TlBiW2O6 (Pmm2)

TlBiW2O6 was modelled from TlBiMo2O6 (Pmm2; itself made from PbVO3 by substitution) by replacing Mo by W.

We optimised the atoms and lattice with plane-wave r2SCAN in VASP, keeping the symmetry. We then ran LDA (GPAW) on the result. For comparison we relaxed it with PBEsol (VASP) and the machine-learned potential PET-OMat-S.

Computing times, on virtual CPUs of a shared Intel Xeon server
Method | k-points | One run
r2SCAN (VASP) | 7×4×8 | not given
r2SCAN (GPAW) | 7×4×8 | 6.9 min on 8 CPUs
PBEsol (VASP) | 7×4×8 | not given
LDA (GPAW) | 7×4×8 | 2.8 min on 8 CPUs
TPSS (VASP) | 7×4×8 | not given
HSE06 (VASP) | 4×2×4 | not given
PET-OMat-S | n/a | under 1 s on 1 CPU
One run is the wall time to compute the 10-atom cell from scratch, at fixed geometry with those k-points, plus any analysis of its bands, orbitals and charges, which differs between methods.

A machine-learned potential finds that this structure, once disturbed, distorts and gains at least 7 meV per atom. The density of states is a broadened average over interpolated bands, and can be 20% or more from the value at the Fermi level itself.

data_TlBiW2O6
_symmetry_space_group_name_H-M 'Pmm2'
_symmetry_Int_Tables_number 25
_cell_length_a 4.148
_cell_length_b 8.105
_cell_length_c 3.931
_cell_angle_alpha 90
_cell_angle_beta 90
_cell_angle_gamma 90
loop_
_atom_site_label
_atom_site_fract_x
_atom_site_fract_y
_atom_site_fract_z
O1 0 0.2491 0.8595
O2 0.5 0.2201 0.3436
O3 0 0 0.307
O4 0 0.5 0.3628
W1 0 0.2615 0.3632
Tl1 0.5 0.5 0.854
Bi1 0.5 0 0.0004

Formation energy (eV/atom): r2SCAN gives −1.532, PBEsol gives −1.496
Volume per atom (Å³): r2SCAN gives 13.22, PBEsol gives 12.91, PET-OMat-S gives 14.28
Density of states at E_F (states/eV per atom): r2SCAN gives 0.26, PBEsol gives 0.41, LDA gives 0.33

It has no band gap in r2SCAN, and the states at the Fermi level are mainly W d.

At 0 K, PET-OMat-S finds almost no stiffness against one strain.